Relaxed structures: RuCuCo2Al4

One point defect at a time was put into RuCuCo2Al4: Ru vacancy; Cu-on-Ru antisite. The perfect cell has 32 atoms. Its lattice was held, and the atoms relaxed.

RuCuCo2Al4 (I4/mmm), relaxed in vdW-DF2 (VASP):
{"group": "I4/mmm", "cell": {"a": 4.022, "c": 12.983}, "sites": [["Al", "8g", 0, 0.5, 0.1347], ["Co", "4e", 0, 0, 0.256], ["Cu", "2a", 0, 0, 0], ["Ru", "2b", 0, 0, 0.5]]}

RuCuCo2Al4 (I4/mmm), relaxed in r2SCAN+SOC (our DFT code):
{"group": "I4/mmm", "cell": {"a": 3.946, "c": 12.522}, "sites": [["Al", "8g", 0, 0.5, 0.1337], ["Co", "4e", 0, 0, 0.2555], ["Cu", "2a", 0, 0, 0], ["Ru", "2b", 0, 0, 0.5]]}

A neutral Ru vacancy in RuCuCo2Al4 (I4/mmm), 32-atom cell, relaxed in r2SCAN (our DFT code):
{"group": "C2/m", "cell": {"a": 11.158, "b": 11.158, "c": 6.855, "beta": 114.01}, "sites": [["Al", "8j", 0.0577, 0.1246, 0.7361], ["Al", "8j", 0.0587, 0.3752, 0.7325], ["Al", "8j", 0.1912, 0.3743, 0.2662], ["Al", "8j", 0.1912, 0.1241, 0.266], ["Co", "4i", 0.1225, 0, 0.4941], ["Co", "4i", 0.1231, 0.5, 0.4884], ["Co", "8j", 0.1269, 0.2488, 0.5079], ["Cu", "4g", 0, 0.2518, 0], ["Cu", "4i", 0.2491, 0.5, 0.0036], ["Ru", "2b", 0, 0.5, 0], ["Ru", "4e", 0.25, 0.25, 0]]}

A neutral Ru vacancy in RuCuCo2Al4 (I4/mmm), 32-atom cell, relaxed in PBEsol (our DFT code):
{"group": "C2/m", "cell": {"a": 11.135, "b": 11.135, "c": 6.86, "beta": 113.94}, "sites": [["Al", "8j", 0.0578, 0.1244, 0.7366], ["Al", "8j", 0.0585, 0.3751, 0.732], ["Al", "8j", 0.1909, 0.124, 0.2653], ["Al", "8j", 0.1915, 0.3744, 0.2669], ["Co", "4i", 0.1222, 0, 0.4931], ["Co", "4i", 0.1231, 0.5, 0.4887], ["Co", "8j", 0.1268, 0.2488, 0.5077], ["Cu", "4g", 0, 0.2525, 0], ["Cu", "4i", 0.2483, 0.5, 0.0032], ["Ru", "2b", 0, 0.5, 0], ["Ru", "4e", 0.25, 0.25, 0]]}

A neutral Ru vacancy in RuCuCo2Al4 (I4/mmm), 32-atom cell, relaxed in vdW-DF2 (VASP):
{"group": "C2/m", "cell": {"a": 11.377, "b": 11.377, "c": 7.087, "beta": 113.66}, "sites": [["Al", "8j", 0.0577, 0.125, 0.7321], ["Al", "8j", 0.0584, 0.3752, 0.7311], ["Al", "8j", 0.1918, 0.3746, 0.2677], ["Al", "8j", 0.193, 0.1246, 0.2696], ["Co", "4i", 0.1211, 0, 0.4871], ["Co", "4i", 0.1219, 0.5, 0.4855], ["Co", "8j", 0.1269, 0.2492, 0.5077], ["Cu", "4g", 0, 0.2484, 0], ["Cu", "4i", 0.2476, 0, 0.997], ["Ru", "2b", 0, 0.5, 0], ["Ru", "4e", 0.25, 0.25, 0]]}

A neutral Ru vacancy in RuCuCo2Al4 (I4/mmm), 32-atom cell, relaxed in r2SCAN+SOC (our DFT code):
{"group": "C2/m", "cell": {"a": 11.16, "b": 11.16, "c": 6.855, "beta": 114.02}, "sites": [["Al", "8j", 0.0577, 0.1245, 0.7361], ["Al", "8j", 0.0587, 0.3752, 0.7325], ["Al", "8j", 0.1912, 0.1241, 0.266], ["Al", "8j", 0.1912, 0.3744, 0.2662], ["Co", "4i", 0.1225, 0, 0.4941], ["Co", "4i", 0.1231, 0.5, 0.4884], ["Co", "8j", 0.1269, 0.2488, 0.5079], ["Cu", "4g", 0, 0.2518, 0], ["Cu", "4i", 0.2491, 0.5, 0.0036], ["Ru", "2b", 0, 0.5, 0], ["Ru", "4e", 0.25, 0.25, 0]]}

A neutral Cu-on-Ru antisite in RuCuCo2Al4 (I4/mmm), 32-atom cell, relaxed in r2SCAN (our DFT code):
{"group": "C2/m", "cell": {"a": 11.158, "b": 11.158, "c": 6.855, "beta": 114.01}, "sites": [["Al", "8j", 0.0584, 0.1259, 0.7318], ["Al", "8j", 0.0587, 0.3752, 0.7329], ["Al", "8j", 0.1913, 0.3746, 0.2655], ["Al", "8j", 0.1935, 0.1254, 0.2699], ["Co", "4i", 0.1218, 0, 0.4904], ["Co", "4i", 0.1225, 0.5, 0.4868], ["Co", "8j", 0.127, 0.2491, 0.5083], ["Cu", "2a", 0, 0, 0], ["Cu", "4g", 0, 0.249, 0], ["Cu", "4i", 0.2487, 0, 0.999], ["Ru", "2b", 0, 0.5, 0], ["Ru", "4e", 0.25, 0.25, 0]]}

A neutral Cu-on-Ru antisite in RuCuCo2Al4 (I4/mmm), 32-atom cell, relaxed in PBEsol (our DFT code):
{"group": "C2/m", "cell": {"a": 11.135, "b": 11.135, "c": 6.86, "beta": 113.94}, "sites": [["Al", "8j", 0.0586, 0.1258, 0.7317], ["Al", "8j", 0.0586, 0.3752, 0.7326], ["Al", "8j", 0.1915, 0.3748, 0.2659], ["Al", "8j", 0.1936, 0.1254, 0.2699], ["Co", "4i", 0.1215, 0, 0.4888], ["Co", "4i", 0.1224, 0.5, 0.4866], ["Co", "8j", 0.1269, 0.2491, 0.508], ["Cu", "2a", 0, 0, 0], ["Cu", "4g", 0, 0.2494, 0], ["Cu", "4i", 0.2491, 0, 0.9992], ["Ru", "2b", 0, 0.5, 0], ["Ru", "4e", 0.25, 0.25, 0]]}

A neutral Cu-on-Ru antisite in RuCuCo2Al4 (I4/mmm), 32-atom cell, relaxed in vdW-DF2 (VASP):
{"group": "C2/m", "cell": {"a": 11.377, "b": 11.377, "c": 7.087, "beta": 113.66}, "sites": [["Al", "8j", 0.0583, 0.1262, 0.7287], ["Al", "8j", 0.0584, 0.3753, 0.731], ["Al", "8j", 0.1919, 0.3748, 0.2673], ["Al", "8j", 0.1951, 0.1257, 0.2732], ["Co", "4i", 0.121, 0, 0.4866], ["Co", "4i", 0.1219, 0.5, 0.4847], ["Co", "8j", 0.1269, 0.2492, 0.5077], ["Cu", "2a", 0, 0, 0], ["Cu", "4g", 0, 0.2483, 0], ["Cu", "4i", 0.248, 0, 0.999], ["Ru", "2b", 0, 0.5, 0], ["Ru", "4e", 0.25, 0.25, 0]]}

A neutral Cu-on-Ru antisite in RuCuCo2Al4 (I4/mmm), 32-atom cell, relaxed in r2SCAN+SOC (our DFT code):
{"group": "C2/m", "cell": {"a": 11.16, "b": 11.16, "c": 6.855, "beta": 114.02}, "sites": [["Al", "8j", 0.0584, 0.1258, 0.7318], ["Al", "8j", 0.0587, 0.3752, 0.7329], ["Al", "8j", 0.1913, 0.3746, 0.2655], ["Al", "8j", 0.1935, 0.1254, 0.2699], ["Co", "4i", 0.1218, 0, 0.4904], ["Co", "4i", 0.1226, 0.5, 0.4868], ["Co", "8j", 0.127, 0.2491, 0.5083], ["Cu", "2a", 0, 0, 0], ["Cu", "4g", 0, 0.249, 0], ["Cu", "4i", 0.2487, 0, 0.999], ["Ru", "2b", 0, 0.5, 0], ["Ru", "4e", 0.25, 0.25, 0]]}
